Relaxed structures: Ta2NbWC2

In Ta2NbWC2, every Nb atom was replaced by Ti, Zr or Mo. Each began in the structure of Ta2NbWC2, and the atoms and the lattice relaxed within its symmetry.

Ta2NbWC2 (P3m1), relaxed in rSCAN (VASP):
{"group": "P3m1", "cell": {"a": 3.104, "c": 9.72}, "sites": [["C", "1b", "1/3", "2/3", 0.0053], ["C", "1b", "1/3", "2/3", 0.4994], ["Nb", "1a", 0, 0, 0.3677], ["Ta", "1a", 0, 0, 0.8776], ["Ta", "1c", "2/3", "1/3", 0.6259], ["W", "1c", "2/3", "1/3", 0.1242]]}

Ta2NbWC2 (P3m1), relaxed in MS-B86bl (VASP):
{"group": "P3m1", "cell": {"a": 3.098, "c": 9.707}, "sites": [["C", "1b", "1/3", "2/3", 0.0049], ["C", "1b", "1/3", "2/3", 0.4983], ["Nb", "1a", 0, 0, 0.3691], ["Ta", "1a", 0, 0, 0.8776], ["Ta", "1c", "2/3", "1/3", 0.6255], ["W", "1c", "2/3", "1/3", 0.1245]]}

Ta2TiWC2 (P3m1), relaxed in r2SCAN (our DFT code):
{"group": "P3m1", "cell": {"a": 3.071, "c": 9.703}, "sites": [["C", "1b", "1/3", "2/3", 0.0058], ["C", "1b", "1/3", "2/3", 0.4942], ["Ta", "1a", 0, 0, 0.8763], ["Ta", "1c", "2/3", "1/3", 0.625], ["Ti", "1a", 0, 0, 0.3711], ["W", "1c", "2/3", "1/3", 0.1276]]}

Ta2TiWC2 (P3m1), relaxed in PBEsol (our DFT code):
{"group": "P3m1", "cell": {"a": 3.055, "c": 9.66}, "sites": [["C", "1b", "1/3", "2/3", 0.006], ["C", "1b", "1/3", "2/3", 0.4939], ["Ta", "1a", 0, 0, 0.8766], ["Ta", "1c", "2/3", "1/3", 0.6245], ["Ti", "1a", 0, 0, 0.3714], ["W", "1c", "2/3", "1/3", 0.1277]]}

Ta2TiWC2 (P3m1), relaxed in rSCAN (VASP):
{"group": "P3m1", "cell": {"a": 3.069, "c": 9.69}, "sites": [["C", "1b", "1/3", "2/3", 0.0062], ["C", "1b", "1/3", "2/3", 0.494], ["Ta", "1a", 0, 0, 0.8767], ["Ta", "1c", "2/3", "1/3", 0.6249], ["Ti", "1a", 0, 0, 0.3705], ["W", "1c", "2/3", "1/3", 0.1278]]}

Ta2TiWC2 (P3m1), relaxed in MS-B86bl (VASP):
{"group": "P3m1", "cell": {"a": 3.07, "c": 9.698}, "sites": [["C", "1b", "1/3", "2/3", 0.0054], ["C", "1b", "1/3", "2/3", 0.4946], ["Ta", "1a", 0, 0, 0.8767], ["Ta", "1c", "2/3", "1/3", 0.6255], ["Ti", "1a", 0, 0, 0.3705], ["W", "1c", "2/3", "1/3", 0.1273]]}

Ta2ZrWC2 (P3m1), relaxed in PBEsol (our DFT code):
{"group": "P3m1", "cell": {"a": 3.117, "c": 9.908}, "sites": [["C", "1b", "1/3", "2/3", 0.5086], ["C", "1b", "1/3", "2/3", 0.9998], ["Ta", "1a", 0, 0, 0.8761], ["Ta", "1c", "2/3", "1/3", 0.6311], ["W", "1c", "2/3", "1/3", 0.1157], ["Zr", "1a", 0, 0, 0.3686]]}

Ta2ZrWC2 (P3m1), relaxed in rSCAN (VASP):
{"group": "P3m1", "cell": {"a": 3.135, "c": 9.935}, "sites": [["C", "1b", "1/3", "2/3", 0], ["C", "1b", "1/3", "2/3", 0.5087], ["Ta", "1a", 0, 0, 0.8763], ["Ta", "1c", "2/3", "1/3", 0.6313], ["W", "1c", "2/3", "1/3", 0.1158], ["Zr", "1a", 0, 0, 0.3679]]}

Ta2ZrWC2 (P3m1), relaxed in MS-B86bl (VASP):
{"group": "P3m1", "cell": {"a": 3.133, "c": 9.942}, "sites": [["C", "1b", "1/3", "2/3", 0.509], ["C", "1b", "1/3", "2/3", 0.9993], ["Ta", "1a", 0, 0, 0.8762], ["Ta", "1c", "2/3", "1/3", 0.6316], ["W", "1c", "2/3", "1/3", 0.1153], ["Zr", "1a", 0, 0, 0.3686]]}

Ta2MoWC2 (P3m1), relaxed in PBEsol (our DFT code):
{"group": "P3m1", "cell": {"a": 3.07, "c": 9.508}, "sites": [["C", "1b", "1/3", "2/3", 0.0075], ["C", "1b", "1/3", "2/3", 0.4924], ["Mo", "1a", 0, 0, 0.3708], ["Ta", "1a", 0, 0, 0.8782], ["Ta", "1c", "2/3", "1/3", 0.6211], ["W", "1c", "2/3", "1/3", 0.1301]]}

Ta2MoWC2 (P3m1), relaxed in rSCAN (VASP):
{"group": "P3m1", "cell": {"a": 3.084, "c": 9.538}, "sites": [["C", "1b", "1/3", "2/3", 0.0077], ["C", "1b", "1/3", "2/3", 0.4924], ["Mo", "1a", 0, 0, 0.3701], ["Ta", "1a", 0, 0, 0.8784], ["Ta", "1c", "2/3", "1/3", 0.6212], ["W", "1c", "2/3", "1/3", 0.1301]]}

Ta2MoWC2 (P3m1), relaxed in MS-B86bl (VASP):
{"group": "P3m1", "cell": {"a": 3.083, "c": 9.535}, "sites": [["C", "1b", "1/3", "2/3", 0.0071], ["C", "1b", "1/3", "2/3", 0.4929], ["Mo", "1a", 0, 0, 0.3706], ["Ta", "1a", 0, 0, 0.8783], ["Ta", "1c", "2/3", "1/3", 0.6212], ["W", "1c", "2/3", "1/3", 0.1299]]}

Ta2ZrWC2 (P3m1), held on the lattice of Ta2NbWC2, relaxed in r2SCAN (our DFT code):
{"group": "P3m1", "cell": {"a": 3.102, "c": 9.724}, "sites": [["C", "1b", "1/3", "2/3", 0.5083], ["C", "1b", "1/3", "2/3", 0.9999], ["Ta", "1a", 0, 0, 0.875], ["Ta", "1c", "2/3", "1/3", 0.6324], ["W", "1c", "2/3", "1/3", 0.1175], ["Zr", "1a", 0, 0, 0.367]]}

Ta2ZrWC2 (P3m1), held on the lattice of Ta2NbWC2, relaxed in PBEsol (our DFT code):
{"group": "P3m1", "cell": {"a": 3.086, "c": 9.678}, "sites": [["C", "1b", "1/3", "2/3", 0.0002], ["C", "1b", "1/3", "2/3", 0.5078], ["Ta", "1a", 0, 0, 0.8752], ["Ta", "1c", "2/3", "1/3", 0.6321], ["W", "1c", "2/3", "1/3", 0.1176], ["Zr", "1a", 0, 0, 0.3672]]}

Ta2ZrWC2 (P3m1), held on the lattice of Ta2NbWC2, relaxed in rSCAN (VASP):
{"group": "P3m1", "cell": {"a": 3.104, "c": 9.72}, "sites": [["C", "1b", "1/3", "2/3", 0.0002], ["C", "1b", "1/3", "2/3", 0.508], ["Ta", "1a", 0, 0, 0.8753], ["Ta", "1c", "2/3", "1/3", 0.6322], ["W", "1c", "2/3", "1/3", 0.1176], ["Zr", "1a", 0, 0, 0.3667]]}

Ta2ZrWC2 (P3m1), held on the lattice of Ta2NbWC2, relaxed in MS-B86bl (VASP):
{"group": "P3m1", "cell": {"a": 3.098, "c": 9.707}, "sites": [["C", "1b", "1/3", "2/3", 0.5082], ["C", "1b", "1/3", "2/3", 0.9996], ["Ta", "1a", 0, 0, 0.8752], ["Ta", "1c", "2/3", "1/3", 0.6326], ["W", "1c", "2/3", "1/3", 0.1173], ["Zr", "1a", 0, 0, 0.3671]]}
